MgCd7C4 (P-43m)

This crystal was modelled from Mg2C (Fm-3m) by replacing 87.5% of the Mg by Cd in an ordered pattern.

How was it computed?
Structure relaxed by r2SCAN in our DFT code. Relaxed separately: the hybrid HSE06 (our DFT code) and PBEsol (our DFT code).

Computing times, on virtual CPUs of a shared AMD EPYC server
Method | k-points | One run
r2SCAN (our DFT code) | 6×6×6 | 63 s on 1 CPU
r2SCAN (VASP) | 6×6×6 | not given
PBEsol (our DFT code) | 6×6×6 | 41 s on 1 CPU
HISS (our DFT code) | 6×6×6 | 64 s on 8 CPUs
HSE06 (our DFT code) | 6×6×6 | 68 s on 8 CPUs
One run is the wall time to compute the 12-atom cell from scratch, at fixed geometry with those k-points, plus any analysis of its bands, orbitals and charges, which differs between methods.

A machine-learned potential finds that this structure, once disturbed, distorts and gains at least 90 meV per atom. The formation energy's elemental references include diamond-cubic C. HSE06 tends to make a metal's bands too wide and its moments too large, so a GGA is often nearer to measurement. The density of states is a broadened average over interpolated bands, and can be 20% or more from the value at the Fermi level itself.

Where are the atoms?
The crystal is cubic (P-43m). Its primitive cell in POSCAR format:
MgCd7C4
1.0
0 0 -5.7735
0 -5.7735 0
-5.7735 0 0
C Cd Mg
4 7 1
Direct
0.9886 0.9886 0.0114
0.9886 0.5114 0.4886
0.5114 0.9886 0.4886
0.5114 0.5114 0.0114
0.75 0.75 0.75
0.75 0.25 0.25
0.25 0.75 0.25
0.25 0.25 0.75
0.25 0.25 0.25
0.25 0.75 0.75
0.75 0.25 0.75
0.75 0.75 0.25

What does the calculation predict?
Formation energy (eV/atom): r2SCAN gives 0.911, HSE06 gives 1.021, PBEsol gives 0.985
Volume per atom (Å³): r2SCAN gives 16.04, HSE06 gives 15.99, PBEsol gives 15.67
Density of states within 0.4 eV of E_F (states/eV per atom): r2SCAN gives 0.08, HSE06 gives 0.06, PBEsol gives 0.10

It has no band gap in r2SCAN. It has none in HISS or HSE06 either. r2SCAN+D4 in our DFT code has no result, as its dispersion term jumps near this geometry.

What is known of its stability?
At 0 K, r2SCAN finds it unstable, with imaginary vibration at the zone centre (down to 42i cm⁻¹). In r2SCAN it is unstable against its elements.